Relaxed structures: Sr3PdCu

The outermost plane of Sr on both faces of a (010) film of Sr3PdCu was replaced by Na, Ca or Ba. The film has 20 atoms in its cell. They relaxed, at the in-plane lattice that an earlier step gave it.

A (010) film of Sr3PdCu, about 8 Å thick (on the ordered crystal's own axes), relaxed in PBEsol:
20
Lattice="10.8544 -0.001 0 -1.5904 7.0562 0 0 0 19.2165" pbc="T T F"
Sr 9.15 5.737 6.375
Sr 7.818 1.863 6.494
Sr 4.701 5.166 6.478
Cu 2.329 2.987 6.779
Pd 2.29 0.448 6.872
Pd 6.944 6.615 8.228
Cu 6.884 4.089 8.304
Sr 4.277 1.815 8.674
Sr 0.416 1.635 8.759
Sr 1.473 5.312 8.799
Sr 7.791 1.743 10.418
Sr 4.987 5.241 10.543
Sr 8.848 5.42 10.458
Cu 2.38 2.966 10.913
Pd 2.32 0.44 10.989
Pd 6.974 6.608 12.345
Cu 6.935 4.068 12.437
Sr 4.563 1.889 12.738
Sr 1.446 5.192 12.722
Sr 0.114 1.318 12.841

A (010) film of Sr3PdCu, about 8 Å thick (on the ordered crystal's own axes), with Na for the outermost Sr, relaxed in PBEsol:
20
Lattice="10.8544 -0.001 0 -1.5904 7.0562 0 0 0 19.4653" pbc="T T F"
Cu 2.44 2.991 6.837
Na 8.987 5.666 6.798
Na 4.864 5.182 6.861
Pd 2.271 0.518 7
Na 7.79 1.761 6.988
Cu 6.947 4.063 8.682
Sr 1.48 5.306 8.703
Pd 6.904 6.578 8.748
Sr 0.325 1.599 8.769
Sr 4.333 1.825 8.754
Pd 2.361 0.477 10.718
Sr 4.931 5.23 10.711
Sr 8.939 5.457 10.696
Sr 7.784 1.749 10.762
Cu 2.317 2.992 10.783
Na 1.474 5.294 12.477
Pd 6.993 6.537 12.465
Na 4.4 1.873 12.604
Cu 6.824 4.064 12.628
Na 0.277 1.389 12.667

A (010) film of Sr3PdCu, about 8 Å thick (on the ordered crystal's own axes), with Ca for the outermost Sr, relaxed in PBEsol:
20
Lattice="10.8544 -0.001 0 -1.5904 7.0562 0 0 0 19.4653" pbc="T T F"
Ca 8.972 5.729 6.727
Ca 4.939 5.069 6.779
Ca 7.78 1.809 6.903
Cu 2.448 2.966 6.857
Pd 2.058 0.447 7.005
Pd 6.873 6.595 8.43
Cu 6.97 4.045 8.491
Sr 1.512 5.31 8.743
Sr 4.272 1.797 8.781
Sr 0.321 1.679 8.877
Sr 8.943 5.376 10.589
Sr 7.752 1.745 10.722
Sr 4.992 5.259 10.684
Pd 2.391 0.461 11.035
Cu 2.294 3.01 10.974
Pd 7.206 6.608 12.46
Cu 6.816 4.089 12.608
Ca 1.484 5.246 12.562
Ca 0.292 1.326 12.739
Ca 4.325 1.986 12.686

A (010) film of Sr3PdCu, about 8 Å thick (on the ordered crystal's own axes), with Ba for the outermost Sr, relaxed in PBEsol:
20
Lattice="10.8544 -0.001 0 -1.5904 7.0562 0 0 0 19.4653" pbc="T T F"
Ba 9.416 5.836 6.273
Ba 7.941 1.975 6.471
Ba 4.376 5.321 6.468
Cu 2.197 2.931 6.906
Pd 2.493 0.398 7.014
Pd 7.06 6.693 8.198
Cu 6.768 4.177 8.312
Sr 4.293 1.853 8.821
Sr 0.517 1.603 8.966
Sr 1.434 5.276 9.08
Sr 7.83 1.78 10.385
Sr 8.747 5.452 10.499
Sr 4.971 5.202 10.644
Cu 2.496 2.878 11.153
Pd 2.204 0.362 11.267
Pd 6.771 6.657 12.452
Cu 7.067 4.124 12.56
Ba 4.888 1.734 12.997
Ba 1.323 5.08 12.995
Ba -0.152 1.219 13.192
